Relaxed structures: Ru3MnO8

One point defect at a time was put into Ru3MnO8: Ru vacancy (site 2 of 2); H interstitial. The perfect cell has 24 atoms. Its lattice was held, and the atoms relaxed.

A neutral H interstitial in Ru3MnO8 (C2/m), 24-atom cell, spin-polarized, relaxed in PBE:
25
Lattice="3.4131 5.0522 0 5.4373 0.0057 -4.5142 -5.4534 0.0052 -4.5142" pbc="T T T"
Ru -0.027 0.018 -8.95
Mn 1.732 2.509 -8.843
O 0.127 1.823 -8.08
O 1.769 4.253 -8.08
O 2.8 1.787 -7.551
O 4.498 4.319 -7.558
Ru 2.706 0.036 -6.726
Ru -1.02 2.534 -6.665
Ru 4.39 2.528 -6.726
Ru 0.682 5.052 -6.665
O -1.106 0.747 -5.822
O 4.327 0.756 -5.848
O 0.594 3.278 -5.793
O -3.815 0.799 -5.252
O 1.633 0.782 -5.288
O -2.166 3.241 -5.252
O 3.297 3.245 -5.288
Mn 1.723 2.515 -4.465
Ru 3.42 5.047 -4.428
O 0.137 1.805 -3.584
O 1.79 4.251 -3.584
O 2.805 1.784 -3.043
O 4.511 4.31 -3.008
H 1.399 2.734 -2.035
O 0.761 3.165 -1.407
